Monoclinic Zn4Ga2MgAl from first principles

This crystal was built from Zn2GaAl (C2/m) by making a 1 + 1 superlattice of Al and Mg (001) planes (on the ordered crystal's own axes).

Method
Our DFT code relaxed the cell in r2SCAN, with our DFT code's soft PAW datasets, plane waves to 500 eV, Gaussian smearing of 0.1 eV. A copy was also relaxed with the hybrid HSE06 (our DFT code), PBEsol (our DFT code) and the machine-learned potential MACE-MPA-0.

Computing times, on virtual CPUs of a shared AMD EPYC server
Method | k-points | One run
r2SCAN (our DFT code) | 13×13×4 | 2.4 min on 1 CPU
r2SCAN (VASP) | 13×13×4 | not given
PBEsol (our DFT code) | 13×13×4 | 1.7 min on 1 CPU
r2SCAN-L (VASP) | 13×13×4 | not given
r2SCAN+D4 (our DFT code) | 13×13×4 | 2 min on 1 CPU
HSE06 (our DFT code) | 12×12×4 | 92 s on 8 CPUs
MACE-MPA-0 | n/a | under 1 s on 1 CPU
One run is the wall time to compute the 8-atom cell from scratch, at fixed geometry with those k-points, plus any analysis of its bands, orbitals and charges, which differs between methods.

HSE06 tends to make a metal's bands too wide and its moments too large, so a GGA is often nearer to measurement. The density of states is a broadened average over interpolated bands, and can be 20% or more from the value at the Fermi level itself.

Properties
Property | r2SCAN | HSE06 | PBEsol | MACE-MPA-0
Formation energy (eV/atom) | 0.035 | 0.013 | 0.007 | 0.000
Volume per atom (Å³) | 15.99 | 16.71 | 15.89 | 16.99
Bulk modulus (GPa) | n/a | n/a | 71 | 57
Density of states within 0.4 eV of E_F (states/eV per atom) | 0.28 | 0.26 | 0.30 | n/a

It has no band gap in r2SCAN. It has none in HSE06 either.

Stability
At 0 K, MACE-MPA-0 finds a vibration that is very soft or unstable. In r2SCAN it is unstable against its elements.

Structure
The crystal is monoclinic, C2/m (No. 12), with a = 9.368 Å, b = 2.900 Å, c = 9.507 Å, β = 97.8°. Its sites are Mg 2d (0, 1/2, 1/2); Al 2b (0, 1/2, 0); Zn 4i (0.248, 0, 0.629), 4i (0.249, 0, 0.120); Ga 4i (0.005, 0, 0.246).